Computed properties of TiWCu2Ge4 (P4mm)

This crystal was modelled from TiTaCu2Ge4 (P4mm) by replacing Ta by W.

Method
The geometry is from r2SCAN (our DFT code, 500 eV cutoff) under symmetry constraints. Single-point runs followed with the hybrid HSE06 (our DFT code). Values from PBEsol (our DFT code) and the machine-learned potential PET-OMat-S follow a separate relaxation.

Computing times, on virtual CPUs of a shared AMD EPYC server
Method | k-points | One run
r2SCAN (our DFT code) | 10×10×4 | 84 s on 1 CPU
PBEsol (our DFT code) | 10×10×4 | 52 s on 1 CPU
r2SCAN-L (VASP) | 10×10×4 | not given
TPSS (VASP) | 10×10×4 | not given
HSE06 (our DFT code) | 8×8×3 | 59 s on 4 CPUs
PET-OMat-S | n/a | under 1 s on 1 CPU
One run is the wall time to compute the 8-atom cell from scratch, at fixed geometry with those k-points, plus any analysis of its bands, orbitals and charges, which differs between methods.

HSE06 tends to make a metal's bands too wide and its moments too large, so a GGA is often nearer to measurement. The density of states is a broadened average over interpolated bands, and can be 20% or more from the value at the Fermi level itself.

Properties
Formation energy (eV/atom): r2SCAN gives −0.079, PBEsol gives −0.168, PET-OMat-S gives −0.084
Volume per atom (Å³): r2SCAN gives 14.61, PBEsol gives 14.37, PET-OMat-S gives 14.97
Bulk modulus (GPa): PBEsol gives 153, PET-OMat-S gives 128
Density of states at E_F (states/eV per atom): r2SCAN gives 0.29, HSE06 gives 0.22, PBEsol gives 0.32
Shear modulus (GPa): PBEsol gives 77, PET-OMat-S gives 53
Debye temperature from elasticity (K): PBEsol gives 391, PET-OMat-S gives 328
Highest phonon at Γ (cm⁻¹): PBEsol gives 279, PET-OMat-S gives 258

It has no band gap in r2SCAN, and the states at the Fermi level are mainly Ti d, W d and Ge p. It has none in HSE06 either.

Stability
At 0 K, r2SCAN finds no imaginary vibration in a supercell of 256 atoms.

Structure
The crystal is tetragonal (P4mm). Its primitive cell in POSCAR format:
TiWCu2Ge4
1.0
3.642 0 0
0 3.642 0
0 0 8.8097
Ti Cu Ge W
1 2 4 1
Direct
0 0 0.0026
0.5 0 0.7336
0 0.5 0.7336
0 0 0.5477
0.5 0.5 0.9223
0.5 0 0.2291
0 0.5 0.2291
0.5 0.5 0.4547